Relaxed structures: Cu2Mn2PAs

In Cu2Mn2PAs, every Mn atom was replaced by Cr, Fe, Co or Re. Each began in the structure of Cu2Mn2PAs, and the atoms and the lattice relaxed within its symmetry.

Cu2Mn2PAs (P4mm), spin-polarized, relaxed in PBEsol (VASP):
{"group": "P4mm", "cell": {"a": 3.487, "c": 6.235}, "sites": [["As", "1b", 0.5, 0.5, 0.2225], ["Cu", "2c", 0, 0.5, 0.5112], ["Mn", "1a", 0, 0, 0.1319], ["Mn", "1b", 0.5, 0.5, 0.848], ["P", "1a", 0, 0, 0.7751]]}

Cu2Re2PAs (P4mm), held on the lattice of Cu2Mn2PAs, spin-polarized, relaxed in PBEsol (VASP):
{"group": "P4mm", "cell": {"a": 3.487, "c": 6.235}, "sites": [["As", "1b", 0.5, 0.5, 0.2321], ["Cu", "2c", 0, 0.5, 0.51], ["P", "1a", 0, 0, 0.7693], ["Re", "1a", 0, 0, 0.1321], ["Re", "1b", 0.5, 0.5, 0.8464]]}
